Relaxed structures: Ti2Ta

Films of Ti2Ta with (10-11) faces were cut to different thicknesses. Each has the bulk's composition, and bare surfaces. The in-plane lattice was held at the bulk's, and all atoms relaxed.

Ti2Ta (P6/mmm), relaxed in PBEsol:
{"group": "P6/mmm", "cell": {"a": 4.611, "c": 2.755}, "sites": [["Ta", "1b", 0, 0, 0.5], ["Ti", "2c", "1/3", "2/3", 0]]}
